Relaxed structures: Pt5NiGe3

In Pt5NiGe3, every Ni atom was replaced by Ti, Pd or Ir. Each began in the structure of Pt5NiGe3, and the atoms and the lattice relaxed within its symmetry.

Pt5TiGe3 (Amm2), relaxed in PBEsol (Quantum ESPRESSO):
{"group": "Amm2", "cell": {"a": 3.293, "b": 12.293, "c": 6.934}, "sites": [["Ge", "2b", 0.5, 0, 0.8611], ["Ge", "4d", 0, 0.1563, 0.5559], ["Pt", "2b", 0.5, 0, 0.5001], ["Pt", "4d", 0, 0.1579, 0.9222], ["Pt", "4e", 0.5, 0.1707, 0.2443], ["Ti", "2a", 0, 0, 0.1941]]}

Pt5PdGe3 (Amm2), relaxed in r2SCAN (VASP):
{"group": "Amm2", "cell": {"a": 3.547, "b": 11.714, "c": 6.665}, "sites": [["Ge", "2b", 0.5, 0, 0.9951], ["Ge", "4d", 0, 0.1646, 0.498], ["Pd", "2a", 0, 0, 0.2715], ["Pt", "2b", 0.5, 0, 0.6148], ["Pt", "4d", 0, 0.1411, 0.8621], ["Pt", "4e", 0.5, 0.1875, 0.1992]]}

Pt5PdGe3 (Amm2), relaxed in PBEsol (Quantum ESPRESSO):
{"group": "Amm2", "cell": {"a": 3.419, "b": 11.773, "c": 6.723}, "sites": [["Ge", "2b", 0.5, 0, 0.9971], ["Ge", "4d", 0, 0.1647, 0.4986], ["Pd", "2a", 0, 0, 0.278], ["Pt", "2b", 0.5, 0, 0.6192], ["Pt", "4d", 0, 0.1428, 0.8602], ["Pt", "4e", 0.5, 0.1876, 0.1941]]}

Pt5IrGe3 (Amm2), relaxed in PBEsol (Quantum ESPRESSO):
{"group": "Amm2", "cell": {"a": 3.607, "b": 11.532, "c": 6.529}, "sites": [["Ge", "2b", 0.5, 0, 0.0056], ["Ge", "4d", 0, 0.1648, 0.4946], ["Ir", "2a", 0, 0, 0.269], ["Pt", "2b", 0.5, 0, 0.6161], ["Pt", "4d", 0, 0.1376, 0.8623], ["Pt", "4e", 0.5, 0.194, 0.1978]]}

Pt5TiGe3 (Amm2), held on the lattice of Pt5NiGe3, relaxed in r2SCAN (VASP):
{"group": "Amm2", "cell": {"a": 3.579, "b": 11.518, "c": 6.526}, "sites": [["Ge", "2b", 0.5, 0, 0.8967], ["Ge", "4d", 0, 0.1523, 0.5407], ["Pt", "2b", 0.5, 0, 0.5154], ["Pt", "4d", 0, 0.1543, 0.9124], ["Pt", "4e", 0.5, 0.1761, 0.2335], ["Ti", "2a", 0, 0, 0.2147]]}

Pt5TiGe3 (Amm2), held on the lattice of Pt5NiGe3, relaxed in PBEsol (Quantum ESPRESSO):
{"group": "Amm2", "cell": {"a": 3.495, "b": 11.517, "c": 6.533}, "sites": [["Ge", "2b", 0.5, 0, 0.886], ["Ge", "4d", 0, 0.1512, 0.5467], ["Pt", "2b", 0.5, 0, 0.5071], ["Pt", "4d", 0, 0.1563, 0.9173], ["Pt", "4e", 0.5, 0.1782, 0.2353], ["Ti", "2a", 0, 0, 0.2083]]}
